Relaxed structures: Mn3SnGe2

In Mn3SnGe2, every Mn atom was replaced by Cr or Re. Each began in the structure of Mn3SnGe2, and the atoms and the lattice relaxed within its symmetry.

Mn3SnGe2 (P6/mmm), spin-polarized, relaxed in optB86b-vdW (VASP):
{"group": "P6/mmm", "cell": {"a": 5.261, "c": 3.931}, "sites": [["Ge", "2d", "1/3", "2/3", 0.5], ["Mn", "3f", 0, 0.5, 0], ["Sn", "1a", 0, 0, 0]]}

Mn3SnGe2 (P6/mmm), spin-polarized, relaxed in TM (VASP):
{"group": "P6/mmm", "cell": {"a": 5.211, "c": 3.951}, "sites": [["Ge", "2d", "1/3", "2/3", 0.5], ["Mn", "3f", 0, 0.5, 0], ["Sn", "1a", 0, 0, 0]]}

Mn3SnGe2 (P6/mmm), spin-polarized, relaxed in HSE12s (our DFT code) (doubtful):
{"group": "P6/mmm", "cell": {"a": 5.914, "c": 4.163}, "sites": [["Ge", "2d", "1/3", "2/3", 0.5], ["Mn", "3f", 0, 0.5, 0], ["Sn", "1a", 0, 0, 0]]}

Cr3SnGe2 (P6/mmm), relaxed in PBEsol (our DFT code):
{"group": "P6/mmm", "cell": {"a": 5.17, "c": 4.034}, "sites": [["Cr", "3f", 0, 0.5, 0], ["Ge", "2d", "1/3", "2/3", 0.5], ["Sn", "1a", 0, 0, 0]]}

Cr3SnGe2 (P6/mmm), relaxed in optB86b-vdW (VASP):
{"group": "P6/mmm", "cell": {"a": 5.201, "c": 4.054}, "sites": [["Cr", "3f", 0, 0.5, 0], ["Ge", "2d", "1/3", "2/3", 0.5], ["Sn", "1a", 0, 0, 0]]}

Cr3SnGe2 (P6/mmm), relaxed in TM (VASP):
{"group": "P6/mmm", "cell": {"a": 5.169, "c": 4.051}, "sites": [["Cr", "3f", 0, 0.5, 0], ["Ge", "2d", "1/3", "2/3", 0.5], ["Sn", "1a", 0, 0, 0]]}

Cr3SnGe2 (P6/mmm), relaxed in HSE12s (our DFT code):
{"group": "P6/mmm", "cell": {"a": 5.132, "c": 4.097}, "sites": [["Cr", "3f", 0, 0.5, 0], ["Ge", "2d", "1/3", "2/3", 0.5], ["Sn", "1a", 0, 0, 0]]}

Re3SnGe2 (P6/mmm), unstable to distortion according to a learned potential, relaxed in PBEsol (our DFT code):
{"group": "P6/mmm", "cell": {"a": 5.456, "c": 4.169}, "sites": [["Ge", "2d", "1/3", "2/3", 0.5], ["Re", "3f", 0, 0.5, 0], ["Sn", "1a", 0, 0, 0]]}

Re3SnGe2 (P6/mmm), unstable to distortion according to a learned potential, relaxed in optB86b-vdW (VASP):
{"group": "P6/mmm", "cell": {"a": 5.498, "c": 4.185}, "sites": [["Ge", "2d", "1/3", "2/3", 0.5], ["Re", "3f", 0, 0.5, 0], ["Sn", "1a", 0, 0, 0]]}

Re3SnGe2 (P6/mmm), unstable to distortion according to a learned potential, relaxed in HSE12s (our DFT code):
{"group": "P6/mmm", "cell": {"a": 5.437, "c": 4.179}, "sites": [["Ge", "2d", "1/3", "2/3", 0.5], ["Re", "3f", 0, 0.5, 0], ["Sn", "1a", 0, 0, 0]]}

Re3SnGe2 (P6/mmm), held on the lattice of Mn3SnGe2, relaxed in r2SCAN (our DFT code):
{"group": "P6/mmm", "cell": {"a": 5.281, "c": 4.016}, "sites": [["Ge", "2d", "1/3", "2/3", 0.5], ["Re", "3f", 0, 0.5, 0], ["Sn", "1a", 0, 0, 0]]}

Re3SnGe2 (P6/mmm), held on the lattice of Mn3SnGe2, relaxed in PBEsol (our DFT code):
{"group": "P6/mmm", "cell": {"a": 5.223, "c": 3.912}, "sites": [["Ge", "2d", "1/3", "2/3", 0.5], ["Re", "3f", 0, 0.5, 0], ["Sn", "1a", 0, 0, 0]]}

Re3SnGe2 (P6/mmm), held on the lattice of Mn3SnGe2, relaxed in optB86b-vdW (VASP):
{"group": "P6/mmm", "cell": {"a": 5.261, "c": 3.931}, "sites": [["Ge", "2d", "1/3", "2/3", 0.5], ["Re", "3f", 0, 0.5, 0], ["Sn", "1a", 0, 0, 0]]}

Re3SnGe2 (P6/mmm), held on the lattice of Mn3SnGe2, relaxed in TM (VASP):
{"group": "P6/mmm", "cell": {"a": 5.213, "c": 3.95}, "sites": [["Ge", "2d", "1/3", "2/3", 0.5], ["Re", "3f", 0, 0.5, 0], ["Sn", "1a", 0, 0, 0]]}

Re3SnGe2 (P6/mmm), held on the lattice of Mn3SnGe2, relaxed in HSE12s (our DFT code) (doubtful: it relaxed to a cell whose proportions differ from the given one's by over 8%):
{"group": "P6/mmm", "cell": {"a": 5.914, "c": 4.163}, "sites": [["Ge", "2d", "1/3", "2/3", 0.5], ["Re", "3f", 0, 0.5, 0], ["Sn", "1a", 0, 0, 0]]}
